Relaxed structures: WMoSeTe3

The amount of Sb in WMoSeTe3 was varied, by putting it in place of one W atom (next to 6 Se) in cells of 48 and 24 atoms. In each cell the atoms and the lattice relaxed.

WMoSeTe3 (P3m1), relaxed in r2SCAN+rVV10:
{"group": "P3m1", "cell": {"a": 3.474, "c": 27.922}, "sites": [["Mo", "1a", 0, 0, 0.4995], ["Mo", "1b", "1/3", "2/3", 0.756], ["Se", "1b", "1/3", "2/3", 0.057], ["Se", "1b", "1/3", "2/3", 0.9418], ["Te", "1a", 0, 0, 0.1774], ["Te", "1a", 0, 0, 0.3081], ["Te", "1a", 0, 0, 0.6908], ["Te", "1a", 0, 0, 0.8212], ["Te", "1b", "1/3", "2/3", 0.4343], ["Te", "1b", "1/3", "2/3", 0.5646], ["W", "1a", 0, 0, 0.9994], ["W", "1b", "1/3", "2/3", 0.2428]]}

WMoSeTe3 (P3m1), relaxed in rVV10:
{"group": "P3m1", "cell": {"a": 3.531, "c": 27.994}, "sites": [["Mo", "1a", 0, 0, 0.4995], ["Mo", "1b", "1/3", "2/3", 0.7563], ["Se", "1b", "1/3", "2/3", 0.0578], ["Se", "1b", "1/3", "2/3", 0.9409], ["Te", "1a", 0, 0, 0.1762], ["Te", "1a", 0, 0, 0.3089], ["Te", "1a", 0, 0, 0.6902], ["Te", "1a", 0, 0, 0.8223], ["Te", "1b", "1/3", "2/3", 0.4334], ["Te", "1b", "1/3", "2/3", 0.5656], ["W", "1a", 0, 0, 0.9993], ["W", "1b", "1/3", "2/3", 0.2425]]}

Sb substituting for W (next to 6 Se) in WMoSeTe3 (P3m1), 12.5% Sb, spin-polarized, relaxed in r2SCAN+rVV10:
{"group": "P3m1", "cell": {"a": 7.054, "c": 27.674}, "sites": [["Mo", "1a", 0, 0, 0.4995], ["Mo", "1c", "2/3", "1/3", 0.7562], ["Mo", "3d", 0.1667, 0.3333, 0.7563], ["Mo", "3d", 0.5, 0, 0.4995], ["Sb", "1a", 0, 0, 0.9992], ["Se", "1c", "2/3", "1/3", 0.0558], ["Se", "1c", "2/3", "1/3", 0.9428], ["Se", "3d", 0.1776, 0.3552, 0.0585], ["Se", "3d", 0.1777, 0.3553, 0.9401], ["Te", "1a", 0, 0, 0.1772], ["Te", "1a", 0, 0, 0.3077], ["Te", "1a", 0, 0, 0.6912], ["Te", "1a", 0, 0, 0.8214], ["Te", "1c", "2/3", "1/3", 0.4344], ["Te", "1c", "2/3", "1/3", 0.5646], ["Te", "3d", 0.0002, 0.5001, 0.6912], ["Te", "3d", 0.0002, 0.5001, 0.3078], ["Te", "3d", 0.1667, 0.3333, 0.4345], ["Te", "3d", 0.1667, 0.3333, 0.5645], ["Te", "3d", 0.5001, 0.0003, 0.1774], ["Te", "3d", 0.5001, 0.0003, 0.8213], ["W", "1c", "2/3", "1/3", 0.2427], ["W", "3d", 0.0084, 0.5042, 0.9993], ["W", "3d", 0.1666, 0.3332, 0.2425]]}

Sb substituting for W (next to 6 Se) in WMoSeTe3 (P3m1), 12.5% Sb, spin-polarized, relaxed in rVV10:
{"group": "P3m1", "cell": {"a": 7.173, "c": 27.734}, "sites": [["Mo", "1a", 0, 0, 0.4995], ["Mo", "1c", "2/3", "1/3", 0.7561], ["Mo", "3d", 0.1666, 0.3332, 0.7564], ["Mo", "3d", 0.5, 0, 0.4995], ["Sb", "1a", 0, 0, 0.9993], ["Se", "1c", "2/3", "1/3", 0.0567], ["Se", "1c", "2/3", "1/3", 0.9419], ["Se", "3d", 0.1787, 0.3574, 0.9389], ["Se", "3d", 0.1788, 0.3577, 0.0597], ["Te", "1a", 0, 0, 0.1761], ["Te", "1a", 0, 0, 0.3087], ["Te", "1a", 0, 0, 0.6904], ["Te", "1a", 0, 0, 0.8225], ["Te", "1c", "2/3", "1/3", 0.4335], ["Te", "1c", "2/3", "1/3", 0.5655], ["Te", "3d", 0.0003, 0.5001, 0.6904], ["Te", "3d", 0.0003, 0.5002, 0.3087], ["Te", "3d", "1/6", 0.3333, 0.5654], ["Te", "3d", 0.1667, 0.3333, 0.4335], ["Te", "3d", 0.5002, 0.0004, 0.1764], ["Te", "3d", 0.5003, 0.0005, 0.8222], ["W", "1c", "2/3", "1/3", 0.2427], ["W", "3d", 0.0082, 0.5041, 0.9993], ["W", "3d", 0.1665, 0.333, 0.2424]]}

Sb substituting for W (next to 6 Se) in WMoSeTe3 (P3m1), 25% Sb, relaxed in r2SCAN+rVV10:
24
Lattice="3.522 0 0 -1.761 3.0501 0 0 0 55.9731" pbc="T T T"
Se 0 2.033 1.874
Te 0 0 5.222
W 0 2.033 7.029
Te 0 0 8.833
Te 0 2.033 12.312
Mo 0 0 14.113
Te 0 2.033 15.915
Te 0 0 19.422
Mo 0 2.033 21.224
Te 0 0 23.025
Se 0 2.033 26.382
W 0 0 27.976
Se 0 2.033 29.57
Te 0 0 32.92
W 0 2.033 34.725
Te 0 0 36.532
Te 0 2.033 40.029
Mo 0 0 41.83
Te 0 2.033 43.632
Te 0 0 47.104
Mo 0 2.033 48.903
Te 0 0 50.706
Se 0 2.033 54.039
Sb 0 0 55.943

Sb substituting for W (next to 6 Se) in WMoSeTe3 (P3m1), 25% Sb, relaxed in rVV10:
24
Lattice="3.5839 0 0 -1.792 3.1038 0 0 0 56.0187" pbc="T T T"
Se 0 2.069 1.926
Te 0 0 5.203
W 0 2.069 7.043
Te 0 0 8.873
Te 0 2.069 12.29
Mo 0 0 14.118
Te 0 2.069 15.948
Te 0 0 19.411
Mo 0 2.069 21.242
Te 0 0 23.071
Se 0 2.069 26.371
W 0 0 27.992
Se 0 2.069 29.613
Te 0 0 32.91
W 0 2.069 34.745
Te 0 0 36.581
Te 0 2.069 40.046
Mo 0 0 41.875
Te 0 2.069 43.704
Te 0 0 47.118
Mo 0 2.069 48.941
Te 0 0 50.775
Se 0 2.069 54.043
Sb 0 0 55.994
